Relaxed structures: In2Ge2O7

In In2Ge2O7, every O atom was replaced by S or Te. Each began in the structure of In2Ge2O7, and the atoms and the lattice relaxed within its symmetry.

In2Ge2O7 (Fd-3m), relaxed in vdW-DF2 (VASP):
{"group": "Fd-3m", "origin": 2, "cell": {"a": 10.062}, "sites": [["Ge", "16d", 0, 0, 0.5], ["In", "16c", 0, 0, 0], ["O", "8a", 0.125, 0.125, 0.125], ["O", "48f", 0.0795, 0.375, 0.875]]}

In2Ge2S7 (Fd-3m), unstable to distortion according to a learned potential, relaxed in vdW-DF2 (VASP):
{"group": "Fd-3m", "origin": 2, "cell": {"a": 12.711}, "sites": [["Ge", "16d", 0, 0, 0.5], ["In", "16c", 0, 0, 0], ["S", "8a", 0.125, 0.125, 0.125], ["S", "48f", 0.0854, 0.375, 0.875]]}

In2Ge2S7 (Fd-3m), unstable to distortion according to a learned potential, relaxed in HSE06 (our DFT code):
{"group": "Fd-3m", "origin": 2, "cell": {"a": 12.116}, "sites": [["Ge", "16d", 0, 0, 0.5], ["In", "16c", 0, 0, 0], ["S", "8a", 0.125, 0.125, 0.125], ["S", "48f", 0.0847, 0.375, 0.875]]}

In2Ge2Te7 (Fd-3m), unstable to distortion according to a learned potential, relaxed in vdW-DF2 (VASP):
{"group": "Fd-3m", "origin": 2, "cell": {"a": 14.937}, "sites": [["Ge", "16d", 0, 0, 0.5], ["In", "16c", 0, 0, 0], ["Te", "8a", 0.125, 0.125, 0.125], ["Te", "48f", 0.088, 0.375, 0.875]]}

In2Ge2Te7 (Fd-3m), unstable to distortion according to a learned potential, relaxed in HSE06 (our DFT code):
{"group": "Fd-3m", "origin": 2, "cell": {"a": 14.042}, "sites": [["Ge", "16d", 0, 0, 0.5], ["In", "16c", 0, 0, 0], ["Te", "8a", 0.125, 0.125, 0.125], ["Te", "48f", 0.0898, 0.375, 0.875]]}
